InGa2Bi3 (I-4m2)

The starting structure is that of GaBi (F-43m), with 1/3 of the Ga replaced by In in one ordered arrangement.

Method
PBE: plane-wave DFT (Quantum ESPRESSO), gave the structure
PET-OMat-S: machine-learned potential, relaxed for itself

Computing times, on virtual CPUs of a shared server
Method | k-points | One run
PBE (Quantum ESPRESSO) | 8×8×8 | 4.6 min on 8 CPUs
PET-OMat-S | n/a | under 1 s on 1 CPU
One run is the wall time to compute the 6-atom cell from scratch, at fixed geometry with those k-points, plus any analysis of its bands, orbitals and charges, which differs between methods.

The density of states is a broadened average over interpolated bands, and can be 20% or more from the value at the Fermi level itself. The orbitals' densities at the program's own Fermi level add up to more than the PBE density of states. Two such values in three are over 10% too low, and some by half.

Structure
The crystal is tetragonal (I-4m2). Its primitive cell in fractional coordinates:
a, b, c = 4.648, 4.648, 10.427 Å; α, β, γ = 102.88°, 77.12°, 90°
Ga 0.58 0.92 0.8401
Ga 0.92 0.58 0.1599
In 0.25 0.25 0.5
Bi 0 0 0
Bi 0.3405 0.6595 0.3189
Bi 0.6595 0.3405 0.6811

Properties
Property | PBE | PET-OMat-S
Formation energy (eV/atom) | 0.017 | 0.047
Volume per atom (Å³) | 35.62 | 35.99
Bulk modulus (GPa) | n/a | 33
Density of states at E_F (states/eV per atom) | 0.14 | n/a
Shear modulus (GPa) | n/a | 15
Debye temperature from elasticity (K) | n/a | 152
Highest phonon at Γ (cm⁻¹) | n/a | 170

It has no band gap in PBE.

Stability
At 0 K, PBE in the program GPAW finds no imaginary vibration at the zone centre.